Relaxed structures from a DFT study of Gd on Si's site in Si3N4 (P63/m)

They can include metastable forms and reference structures, such as a clean host or a free molecule. Learned potentials proposed many of the starting structures, and made any amorphous part.

A periodic cell (GdN48Si35, charge -1), relaxed in r2SCAN:
84
Lattice="3.8028 -6.5866 5.8122 -7.6055 0 5.8122 -3.8028 -6.5866 -5.8122" pbc="T T T"
N -2.79 -8.744 -2.176
N -2.401 -4.576 -2.186
N -6.311 -6.473 -2.105
Si -4.037 -3.965 -2.064
N -1.258 -11.071 -1.126
N -8.978 -6.82 -0.75
Si -3.567 -9.3 -0.726
N -5.149 -8.569 -0.707
N -1.489 -6.739 -0.743
Si -6.194 -5.455 -0.705
Si -1.58 -5.021 -0.728
N -1.374 -1.948 -0.746
N -4.769 -4.48 -0.601
Gd -0.381 -10.507 0.733
N -7.586 -8.777 0.704
N -2.706 -8.826 0.731
N 0.058 -8.408 0.747
Si -5.997 -8.111 0.736
Si -8.964 -7.726 0.726
Si -1.394 -7.626 0.735
N -2.373 -4.555 0.746
N -3.785 -2.188 0.731
Si -2.194 -1.496 0.721
N -6.194 -6.395 0.755
Si -3.973 -3.91 0.78
N -3.875 -10.999 2.158
Si -3.579 -9.297 2.186
N -5.16 -8.561 2.183
N -8.965 -6.816 2.207
N -1.512 -6.744 2.213
Si -6.19 -5.444 2.194
Si 1.411 -5.405 2.163
Si -9.119 -5.087 2.195
Si -1.57 -5.029 2.2
N -7.537 -4.387 2.237
N -4.786 -4.435 2.195
N 0.023 -4.37 2.192
Si -7.375 -2.676 2.183
Si 0.226 -2.653 2.18
N -1.363 -1.955 2.18
Si -2.538 -12.08 2.276
N -1.257 -11.089 2.582
Si -7.835 -10.513 3.53
N 1.267 -6.46 3.542
N -6.239 -11.22 3.631
N -2.795 -8.752 3.631
N -0.029 -8.833 3.642
Si 1.56 -8.154 3.593
Si -5.999 -8.115 3.647
Si -1.388 -7.751 3.622
N -6.178 -6.388 3.646
N -2.417 -4.587 3.643
Si -4 -3.912 3.618
N -6.572 -2.165 3.631
N -3.791 -2.221 3.599
Si -5.157 -1.169 3.623
N -7.594 -8.796 3.655
Si -8.98 -7.746 3.655
Si -2.205 -1.563 3.654
N -3.738 -10.978 5.029
Si 1.274 -5.493 4.984
N -4.822 -4.361 5.035
Si -5.322 -11.681 5.066
Si -3.578 -9.268 5.08
N -5.147 -8.545 5.09
N -1.414 -6.807 5.084
Si -6.197 -5.395 5.068
Si -1.625 -5.085 5.088
N -7.587 -4.367 5.094
N -0.061 -4.412 5.093
Si -7.387 -2.646 5.081
N -5.989 -11.296 6.537
N -2.765 -8.78 6.536
Si -5.953 -7.997 6.534
Si -1.375 -7.755 6.533
N -6.042 -6.28 6.511
N 1.422 -6.348 6.535
N -2.469 -4.651 6.521
Si -4.015 -3.897 6.477
N -6.583 -2.142 6.537
N -4.816 -4.372 7.892
N -5.144 -8.546 7.979
N -1.405 -6.804 7.98
Si -1.644 -5.085 7.979

A periodic cell (GdN48Si35, charge +1, atomic moments summing to 1.4 μB), relaxed in r2SCAN:
84
Lattice="3.8028 -6.5866 5.8122 -7.6055 0 5.8122 -3.8028 -6.5866 -5.8122" pbc="T T T"
N -2.805 -8.738 -2.179
N -2.351 -4.537 -2.195
N -6.348 -6.405 -2.139
N -1.045 -11.226 -0.829
Si -3.618 -9.25 -0.733
N -5.19 -8.529 -0.73
N -9.065 -6.74 -0.707
N -1.462 -6.743 -0.735
Si -6.181 -5.424 -0.731
Si -1.58 -5.008 -0.736
N -4.754 -4.452 -0.738
N -1.361 -1.87 -0.727
Gd -0.051 -12.618 0.705
N -2.818 -8.742 0.72
N 0.031 -8.517 0.71
Si -6.003 -8.082 0.732
Si -8.919 -7.714 0.732
Si -1.512 -7.658 0.719
N -6.202 -6.366 0.733
N -2.392 -4.546 0.722
Si -4.005 -3.924 0.707
N -3.843 -2.201 0.689
Si -2.293 -1.533 0.715
N -7.592 -8.772 0.751
Si -2.511 -11.999 2.236
Si -5.423 -11.626 2.182
N -3.845 -10.943 2.163
Si -3.61 -9.246 2.182
N -5.194 -8.537 2.189
N -9.058 -6.751 2.184
N -1.458 -6.75 2.17
Si -6.175 -5.424 2.183
Si 1.384 -5.402 2.183
Si -9.09 -4.961 2.167
Si -1.591 -5.021 2.177
N -4.777 -4.422 2.17
N 0.003 -4.355 2.162
N -7.503 -4.349 2.225
Si 0.205 -2.652 2.182
Si -7.344 -2.643 2.186
N -1.362 -1.868 2.159
N -1.017 -11.257 2.273
N -0.018 -8.816 3.509
N -6.193 -11.149 3.647
Si -0.203 -10.574 3.552
N -2.775 -8.734 3.608
Si -6.02 -8.098 3.647
Si 1.565 -8.1 3.593
Si -9.014 -7.719 3.645
Si -1.377 -7.729 3.607
N -6.203 -6.373 3.636
N 1.251 -6.41 3.577
N -2.427 -4.579 3.626
Si -4.013 -3.895 3.624
N -3.818 -2.185 3.622
N -6.577 -2.128 3.647
Si -2.241 -1.497 3.644
Si -5.177 -1.11 3.635
Si -7.829 -10.547 3.705
N -7.631 -8.779 3.748
Si 1.281 -5.414 5.018
Si -5.293 -11.541 5.096
N -3.705 -10.93 5.051
Si -3.543 -9.231 5.069
N -5.131 -8.531 5.069
N -1.408 -6.781 5.065
Si -6.212 -5.401 5.069
Si -1.625 -5.056 5.081
N -7.587 -4.356 5.107
N -4.822 -4.377 5.079
N -0.056 -4.36 5.074
Si -7.389 -2.649 5.077
N -6.032 -11.099 6.542
N -2.779 -8.723 6.534
Si -5.873 -8.062 6.531
Si -1.395 -7.707 6.53
N 1.328 -6.375 6.53
N -6.146 -6.349 6.527
N -2.45 -4.617 6.533
Si -4.017 -3.909 6.545
N -6.615 -2.061 6.54
N -5.126 -8.521 8
N -1.415 -6.765 7.986
N -4.817 -4.386 7.993

A periodic cell (GdN48Si35, charge +3), relaxed in r2SCAN:
84
Lattice="3.8028 -6.5866 5.8122 -7.6055 0 5.8122 -3.8028 -6.5866 -5.8122" pbc="T T T"
N -2.833 -8.762 -2.17
Si -1.429 -7.771 -2.154
N -6.246 -6.432 -2.194
N -2.407 -4.566 -2.185
N -1.093 -11.054 -0.831
Si -3.715 -9.278 -0.775
Si -6.184 -5.483 -0.762
Si -1.556 -5.021 -0.789
N -5.266 -8.588 -0.743
N -1.528 -6.766 -0.741
N -9.058 -6.74 -0.694
N -4.791 -4.453 -0.735
N -1.395 -2.026 -0.736
Gd -0.781 -9.526 0.687
N -2.984 -8.56 0.717
Si -6.074 -8.133 0.718
Si -9.017 -7.738 0.731
Si -2.35 -6.926 0.736
N -6.181 -6.407 0.712
N -2.517 -4.936 0.741
Si -4.065 -3.956 0.726
N -3.771 -2.265 0.693
Si -2.207 -1.53 0.719
N -7.659 -8.795 0.756
N -3.827 -10.982 2.128
Si -2.435 -12.047 2.174
N -1.099 -11.036 2.246
Si -3.693 -9.28 2.209
N -5.26 -8.58 2.188
N -9.034 -6.813 2.202
N -1.512 -6.757 2.199
Si -6.213 -5.484 2.171
Si 1.379 -5.459 2.189
N -7.578 -4.421 2.206
N -4.831 -4.447 2.188
N 0.013 -4.399 2.163
Si -7.231 -2.743 2.207
Si 0.198 -2.671 2.173
N -1.413 -2.045 2.169
Si -9.151 -5.112 2.258
Si -1.557 -5.016 2.283
N 0.003 -8.798 3.465
N -6.211 -11.173 3.601
Si -7.842 -10.575 3.631
Si -0.238 -10.543 3.584
N -2.737 -8.794 3.563
Si -6.03 -8.112 3.645
Si 1.59 -8.124 3.636
Si -1.375 -7.751 3.609
N -6.258 -6.404 3.633
N 1.344 -6.429 3.608
Si -4.046 -3.916 3.646
N -3.847 -2.208 3.633
Si -2.263 -1.552 3.608
N -2.444 -4.586 3.665
N -6.541 -2.199 3.671
Si -5.181 -1.127 3.65
N -7.63 -8.812 3.855
Si -5.306 -11.607 4.986
N -3.725 -10.986 5.032
Si -3.457 -9.298 5.035
N -4.981 -8.464 4.983
N -1.402 -6.823 5.071
Si -6.234 -5.456 5.073
Si 1.363 -5.468 5.072
Si -1.616 -5.091 5.106
N -7.597 -4.395 5.121
N -4.844 -4.447 5.084
N -0.025 -4.403 5.099
Si -7.389 -2.669 5.098
N -2.71 -8.82 6.529
Si -5.546 -8.021 6.491
Si -1.326 -7.761 6.534
N -6.219 -6.468 6.53
N 1.358 -6.418 6.527
N -2.464 -4.639 6.528
Si -4.039 -3.932 6.528
N -6.613 -2.16 6.546
N -5.975 -10.947 6.552
N -6.268 -9.728 6.989
N -4.971 -8.477 8.036
N -1.415 -6.807 7.984
Si -1.609 -5.082 7.954
N -4.83 -4.445 7.965

A periodic cell (GdN48Si35, charge +3, atomic moments summing to 1.5 μB), relaxed in r2SCAN:
84
Lattice="3.8028 -6.5866 5.8122 -7.6055 0 5.8122 -3.8028 -6.5866 -5.8122" pbc="T T T"
N -2.837 -8.756 -2.167
Si -1.433 -7.763 -2.155
N -6.26 -6.433 -2.183
N -2.397 -4.546 -2.198
N -1.118 -11.04 -0.825
Si -3.722 -9.271 -0.771
Si -6.203 -5.484 -0.751
Si -1.556 -5.012 -0.791
N -5.271 -8.58 -0.737
N -9.04 -6.782 -0.703
N -1.543 -6.755 -0.749
N -4.804 -4.453 -0.729
N -1.386 -2.015 -0.732
Gd -0.816 -9.54 0.719
N -3.004 -8.546 0.721
Si -6.078 -8.132 0.726
Si -9.014 -7.75 0.738
Si -2.36 -6.918 0.731
N -6.194 -6.404 0.723
N -2.521 -4.935 0.74
Si -4.067 -3.959 0.732
N -3.767 -2.269 0.682
Si -2.204 -1.528 0.718
N -7.657 -8.805 0.768
N -3.83 -10.982 2.138
Si -2.442 -12.055 2.183
Si -3.702 -9.277 2.215
N -5.266 -8.575 2.202
N -9.037 -6.798 2.195
N -1.518 -6.76 2.194
Si -6.218 -5.472 2.179
Si 1.37 -5.459 2.2
N -4.822 -4.458 2.193
N -7.57 -4.398 2.209
N 0.005 -4.395 2.168
Si -7.245 -2.711 2.228
Si 0.195 -2.67 2.178
N -1.413 -2.037 2.172
N -1.093 -11.056 2.261
Si -9.125 -5.09 2.251
Si -1.559 -5.019 2.285
N 0.026 -8.81 3.409
N -6.224 -11.19 3.61
Si -7.853 -10.572 3.643
Si -0.238 -10.549 3.598
N -2.721 -8.812 3.563
Si 1.619 -8.099 3.629
Si -1.36 -7.755 3.599
N -6.274 -6.395 3.639
N 1.298 -6.415 3.626
N -3.833 -2.224 3.627
Si -2.261 -1.553 3.612
Si -5.17 -1.157 3.645
Si -6.037 -8.097 3.656
N -2.445 -4.597 3.67
Si -4.045 -3.928 3.653
N -6.506 -2.239 3.692
N -7.632 -8.806 3.855
Si -5.323 -11.672 4.977
N -3.76 -10.991 5.041
Si -3.449 -9.306 5.038
N -4.938 -8.393 4.985
N -1.395 -6.833 5.067
Si -6.238 -5.46 5.088
Si 1.344 -5.459 5.08
Si -1.619 -5.099 5.109
N -4.841 -4.46 5.094
N -7.599 -4.395 5.134
N -0.038 -4.393 5.114
Si -7.382 -2.671 5.106
N -6.02 -11.025 6.525
N -2.708 -8.829 6.534
Si -5.464 -7.995 6.544
Si -1.325 -7.768 6.532
N -6.226 -6.476 6.543
N 1.349 -6.416 6.534
N -2.469 -4.655 6.534
Si -4.041 -3.943 6.538
N -6.196 -9.706 6.564
N -6.61 -2.165 6.557
N -1.411 -6.819 7.988
Si -1.614 -5.093 7.96
N -4.836 -4.448 7.976
N -4.908 -8.365 8.095

A periodic cell (GdN48Si35, charge +2, atomic moments summing to 2.1 μB), relaxed in r2SCAN:
84
Lattice="3.8028 -6.5866 5.8122 -7.6055 0 5.8122 -3.8028 -6.5866 -5.8122" pbc="T T T"
Gd -3.833 -6.134 -5.112
N -2.799 -8.746 -2.177
N -6.294 -6.386 -2.159
N -2.36 -4.541 -2.195
N -1.037 -11.25 -0.819
Si -3.617 -9.24 -0.73
N -5.183 -8.518 -0.73
N -9.063 -6.742 -0.709
N -1.47 -6.741 -0.734
Si -6.182 -5.41 -0.723
Si -1.582 -5.011 -0.732
N -4.758 -4.441 -0.739
N -1.352 -1.866 -0.726
N -2.811 -8.747 0.723
N 0.03 -8.519 0.709
Si -5.999 -8.076 0.733
Si -8.907 -7.721 0.732
Si -1.51 -7.653 0.72
N -6.206 -6.361 0.728
N -2.393 -4.538 0.723
Si -4.008 -3.923 0.714
N -3.847 -2.201 0.684
Si -2.294 -1.551 0.713
N -7.583 -8.774 0.757
Si -2.555 -12.008 2.21
Si -5.435 -11.628 2.179
N -3.856 -10.933 2.159
Si -3.616 -9.231 2.183
N -5.196 -8.53 2.191
N -9.07 -6.754 2.181
N -1.456 -6.746 2.173
Si -6.181 -5.421 2.184
Si 1.386 -5.395 2.177
Si -9.098 -4.964 2.162
Si -1.594 -5.018 2.178
N -4.783 -4.415 2.173
N 0.003 -4.359 2.164
N -7.514 -4.349 2.218
Si 0.215 -2.66 2.182
Si -7.344 -2.646 2.181
N -1.348 -1.861 2.152
N -1.021 -11.276 2.282
N -0.015 -8.803 3.498
N -6.204 -11.156 3.649
Si -0.188 -10.545 3.58
N -2.77 -8.742 3.608
Si 1.581 -8.102 3.592
Si -9.019 -7.714 3.648
Si -1.385 -7.721 3.607
N -6.209 -6.369 3.636
N 1.287 -6.399 3.589
N -2.426 -4.569 3.626
Si -4.014 -3.886 3.626
N -3.81 -2.171 3.621
N -6.576 -2.131 3.643
Si -2.226 -1.505 3.639
Si -5.181 -1.113 3.631
Si -7.822 -10.527 3.694
Si -6.018 -8.09 3.651
N -7.633 -8.775 3.762
N -3.716 -10.933 5.05
Si 1.254 -5.424 5.032
Si -5.304 -11.543 5.102
Si -3.546 -9.231 5.07
N -5.134 -8.535 5.069
N -1.398 -6.776 5.063
Si -6.213 -5.4 5.068
Si -1.632 -5.053 5.08
N -7.591 -4.359 5.105
N -4.827 -4.368 5.079
N -0.058 -4.354 5.082
Si -7.382 -2.658 5.072
N -6.071 -11.126 6.543
N -2.779 -8.723 6.532
Si -5.875 -8.06 6.53
Si -1.397 -7.706 6.527
N 1.333 -6.384 6.529
N -6.141 -6.347 6.529
N -2.455 -4.62 6.532
Si -4.018 -3.908 6.544
N -6.61 -2.062 6.537
N -5.127 -8.524 7.997
N -1.401 -6.762 7.986
N -4.818 -4.379 8

A periodic cell (GdN96Si71, charge -1), relaxed in r2SCAN:
168
Lattice="0 13.1731 0 11.4083 6.5866 0 -3.8028 6.5866 -11.6244" pbc="T T T"
N -2.219 8.463 -10.902
N 1.022 10.981 -10.902
N 3.807 11 -10.896
Si 5.398 11.695 -10.901
Si -2.157 11.783 -10.905
Si 2.409 12.013 -10.904
N 5.215 13.428 -10.903
N -2.234 13.508 -10.913
N 1.304 15.113 -10.91
Si -0.239 15.881 -10.917
Gd 7.203 15.863 -10.901
N 4.887 17.523 -10.9
N -2.793 17.628 -10.902
N 0.006 17.584 -10.906
N 7.66 17.95 -10.892
Si 1.597 18.249 -10.895
Si -1.371 18.633 -10.902
Si 6.203 18.722 -10.895
N 1.412 19.972 -10.889
N 5.201 21.785 -10.89
Si 3.608 22.453 -10.884
N -1.355 11.235 -9.456
N 2.369 12.959 -9.453
Si -2.406 14.381 -9.454
Si 2.148 14.679 -9.464
N 3.717 15.357 -9.461
N 2.441 17.798 -9.452
N -1.371 6.363 -9.417
Si -1.541 8.089 -9.431
N 0.043 8.789 -9.388
Si 0.21 10.5 -9.443
N 6.224 11.233 -9.438
N -1.035 15.426 -9.447
Si 4.018 17.057 -9.442
N 6.092 19.609 -9.413
Si 1.401 20.916 -9.434
Si 6.009 21.326 -9.426
N 2.809 21.92 -9.444
N 7.605 21.987 -9.443
Si 7.813 23.707 -9.445
Si 5.064 14.283 -9.35
N 6.344 15.281 -9.047
Si -1.371 5.428 -7.976
N -2.428 8.559 -7.979
Si 3.583 9.245 -7.983
N 3.774 10.948 -7.996
N 1.014 11 -7.989
N 8.621 11.012 -7.983
Si 5.36 11.616 -7.971
Si -2.231 11.65 -8.021
Si 2.415 12.013 -7.995
N -2.413 13.385 -8.028
N 1.353 15.132 -8.002
Si -0.209 15.871 -8.011
N 7.582 17.549 -7.984
N 0.018 17.575 -7.977
N 4.793 17.598 -7.987
Si 1.609 18.244 -7.991
Si 6.2 18.607 -7.995
N 1.427 19.964 -7.985
N 5.185 21.772 -7.97
N 5.064 13.3 -7.919
Si 7.36 15.814 -7.867
N -1.391 11.201 -6.56
Si 2.216 14.688 -6.561
N -1.03 15.348 -6.591
N 3.806 15.365 -6.553
Si 8.979 20.909 -6.569
N -1.406 6.382 -6.525
Si 1.372 7.736 -6.533
Si -1.598 8.107 -6.528
N 2.779 8.745 -6.536
N -0.004 8.78 -6.524
Si 0.196 10.499 -6.548
Si 7.812 10.5 -6.536
N 6.222 11.19 -6.527
N 2.373 12.964 -6.548
Si 5.176 14.309 -6.511
Si 4.009 17.08 -6.537
N 2.426 17.783 -6.532
N 6.184 19.552 -6.536
Si 6.014 21.279 -6.532
N 7.604 21.956 -6.542
N 6.594 15.302 -6.409
Si -0.205 15.837 -5.16
N -0.006 4.383 -5.097
Si 1.585 5.06 -5.083
Si -1.384 5.429 -5.078
N 1.403 6.784 -5.082
N 5.174 8.556 -5.084
Si 3.587 9.255 -5.094
N 1.007 10.999 -5.096
N 3.79 10.97 -5.1
N 8.617 11.003 -5.086
Si 5.382 11.645 -5.077
Si 2.411 12.016 -5.1
N 5.189 13.362 -5.055
N 8.993 15.148 -5.063
N 1.386 15.151 -5.119
N 4.811 17.581 -5.084
N 7.595 17.553 -5.066
Si 9.185 18.232 -5.105
Si 6.214 18.597 -5.087
N 8.992 19.951 -5.13
Si 7.402 15.832 -5.012
N -1.015 15.308 -3.765
N 2.39 12.968 -3.654
Si 2.205 14.694 -3.652
N 10.027 17.779 -3.652
Si 8.976 20.899 -3.673
N 2.415 4.616 -3.627
N 6.175 6.376 -3.64
Si 1.379 7.737 -3.634
Si 6.01 8.1 -3.635
N 0.006 8.782 -3.627
N 2.774 8.765 -3.647
N 7.601 8.78 -3.64
Si 0.206 10.499 -3.642
Si 7.81 10.496 -3.635
N 6.224 11.191 -3.632
N 9.996 12.967 -3.626
Si 5.175 14.32 -3.615
Si 9.826 14.693 -3.622
N 6.585 15.325 -3.583
N 3.8 15.366 -3.648
Si 4.002 17.084 -3.632
Si -0.245 2.641 -2.308
N 8.865 19.888 -2.266
N -0.021 4.376 -2.183
Si 1.575 5.064 -2.167
Si 6.219 5.426 -2.189
N 1.4 6.8 -2.173
N 5.148 8.542 -2.196
Si 3.589 9.284 -2.21
N 1.015 11.012 -2.196
N 3.817 10.988 -2.213
N 8.596 11.012 -2.186
Si 5.408 11.656 -2.174
Si 2.43 12.016 -2.203
Si 10.005 12.019 -2.17
N 5.226 13.374 -2.164
N 1.375 15.145 -2.2
N 8.994 15.187 -2.185
Si 7.39 15.831 -2.151
N 7.579 17.535 -2.169
N 4.817 17.588 -2.191
Si 9.164 18.205 -2.208
N 10.147 8.694 -1.129
Si 8.866 7.697 -0.832
N 2.769 8.841 -0.766
N 2.431 12.95 -0.761
N 9.899 13.022 -0.752
N 3.846 15.376 -0.783
Si 4.014 3.914 -0.737
N 2.447 4.648 -0.729
N 6.172 6.373 -0.732
Si 1.398 7.795 -0.745
Si 5.948 8.092 -0.732
N 0.001 8.815 -0.73
N 7.517 8.769 -0.727
Si 0.207 10.534 -0.734
Si 7.819 10.469 -0.732
N 6.242 11.21 -0.715
Si 5.203 14.33 -0.718
Si 2.262 14.676 -0.749
Si 9.814 14.739 -0.73
N 6.613 15.332 -0.696
N 10.026 17.821 -0.741

A periodic cell (GdN96Si71, charge +1, atomic moments summing to 1.4 μB), relaxed in r2SCAN:
168
Lattice="0 13.1731 0 11.4083 6.5866 0 -3.8028 6.5866 -11.6244" pbc="T T T"
N -2.241 8.641 -10.895
N 1.029 11.002 -10.898
N 3.766 10.95 -10.899
Si 5.316 11.623 -10.899
Si -2.081 11.663 -10.899
Si 2.409 12.028 -10.899
N -2.342 13.384 -10.899
N 5.129 13.365 -10.898
Gd 7.54 13.703 -10.898
N 1.337 15.115 -10.899
Si -0.222 15.841 -10.896
N 0.012 17.556 -10.894
N 4.792 17.57 -10.899
N -2.812 17.668 -10.896
N 7.641 17.78 -10.907
Si 1.604 18.238 -10.895
Si -1.318 18.61 -10.894
Si 6.111 18.641 -10.899
N 1.401 19.957 -10.895
N 5.205 21.767 -10.897
Si 3.598 22.407 -10.898
N -1.469 6.41 -9.452
Si -1.497 8.194 -9.45
N 6.251 11.285 -9.458
N 7.608 21.96 -9.458
N 0.095 8.799 -9.402
Si 0.262 10.506 -9.429
N -1.323 11.213 -9.433
N 2.385 12.963 -9.442
Si -2.416 14.331 -9.434
Si 5.089 14.326 -9.382
Si 2.169 14.682 -9.44
N -1.036 15.372 -9.439
N 3.743 15.376 -9.447
Si 3.991 17.074 -9.438
N 2.417 17.792 -9.438
N 6.149 19.562 -9.446
Si 1.425 20.899 -9.435
Si 6.014 21.291 -9.441
N 2.83 21.893 -9.445
Si 7.814 23.671 -9.435
N 6.578 15.09 -9.35
Si 7.392 15.766 -8.057
N 7.592 17.532 -8.112
Si -1.398 5.446 -7.983
N -2.375 8.588 -7.997
Si 3.599 9.244 -7.986
N 1.038 11.006 -7.973
N 3.799 10.953 -8.004
N 8.611 11.007 -7.99
Si -2.212 11.638 -8.007
Si 5.37 11.655 -7.97
Si 2.437 12.023 -7.979
N -2.41 13.368 -7.999
N 1.353 15.139 -7.985
Si -0.22 15.858 -7.979
N -0.017 17.578 -7.993
N 4.808 17.573 -7.996
Si 1.583 18.236 -7.982
Si 6.208 18.585 -8.004
N 1.41 19.956 -7.985
N 5.196 21.743 -7.99
N 5.066 13.339 -7.944
N 6.202 19.539 -6.556
N -1.413 6.383 -6.53
Si 1.384 7.737 -6.534
Si -1.583 8.114 -6.536
N 2.792 8.746 -6.54
N 0.01 8.781 -6.525
Si 0.211 10.498 -6.536
Si 7.808 10.496 -6.531
N -1.384 11.197 -6.549
N 6.226 11.202 -6.536
N 2.383 12.968 -6.529
Si 5.179 14.327 -6.528
Si 2.208 14.693 -6.534
N 6.606 15.324 -6.543
N -1.026 15.354 -6.535
N 3.799 15.371 -6.538
Si 4.004 17.08 -6.536
N 2.416 17.78 -6.533
Si 8.988 20.911 -6.541
Si 6.02 21.268 -6.538
N 7.607 21.953 -6.547
N -0.007 4.385 -5.052
Si 1.587 5.06 -5.077
Si -1.387 5.427 -5.078
N 1.408 6.785 -5.083
N 5.176 8.548 -5.093
Si 3.592 9.257 -5.088
N 1.011 11 -5.082
N 3.795 10.975 -5.086
N 8.615 11.001 -5.083
Si 5.386 11.655 -5.081
Si 2.414 12.021 -5.08
N 5.208 13.376 -5.075
N 1.378 15.148 -5.083
N 8.992 15.139 -5.079
Si -0.212 15.834 -5.07
Si 7.401 15.831 -5.098
N 4.812 17.589 -5.091
N 7.603 17.556 -5.115
Si 9.193 18.24 -5.096
Si 6.219 18.598 -5.096
N 9.013 19.962 -5.098
N 2.419 4.61 -3.622
N 6.191 6.377 -3.648
Si 1.382 7.735 -3.634
Si 6.009 8.101 -3.639
N 0.005 8.777 -3.622
N 2.777 8.764 -3.635
N 7.599 8.783 -3.642
Si 0.205 10.495 -3.638
Si 7.805 10.493 -3.634
N 6.219 11.193 -3.631
N 2.384 12.975 -3.628
N 10.003 12.954 -3.617
Si 5.188 14.328 -3.632
Si 2.217 14.704 -3.629
Si 9.826 14.684 -3.633
N -1.004 15.328 -3.625
N 6.6 15.335 -3.635
N 3.812 15.371 -3.64
Si 4.015 17.085 -3.636
N 10.03 17.788 -3.638
Si 8.982 20.913 -3.645
Si 1.592 5.051 -2.165
Si 6.241 5.434 -2.195
N 1.396 6.781 -2.175
N 5.153 8.549 -2.189
Si 3.58 9.273 -2.187
N 1.005 11.006 -2.177
N 3.786 10.991 -2.168
N 8.612 10.984 -2.176
Si 5.386 11.652 -2.184
Si 2.404 12.034 -2.18
Si 10.009 12 -2.169
N 5.214 13.372 -2.18
N 1.425 15.177 -2.167
N 9.001 15.157 -2.182
Si 7.404 15.829 -2.188
N 7.604 17.538 -2.173
N 4.841 17.594 -2.198
Si 9.174 18.24 -2.204
N 8.871 19.925 -2.228
Si -0.216 2.593 -2.11
N -0.014 4.359 -2.059
Si 8.891 7.74 -0.79
N 10.378 8.506 -0.817
N 3.897 15.386 -0.764
Si 4.066 3.92 -0.742
N 2.481 4.626 -0.739
N 6.189 6.376 -0.733
Si 1.386 7.744 -0.738
Si 5.97 8.095 -0.733
N 0.003 8.786 -0.712
N 2.766 8.785 -0.728
N 7.544 8.789 -0.73
Si 0.209 10.497 -0.734
Si 7.793 10.487 -0.734
N 6.219 11.205 -0.728
N 2.332 12.997 -0.711
N 9.949 12.977 -0.727
Si 5.229 14.313 -0.732
Si 9.816 14.705 -0.73
Si 2.306 14.782 -0.715
N 6.634 15.308 -0.727
N 10.053 17.871 -0.714
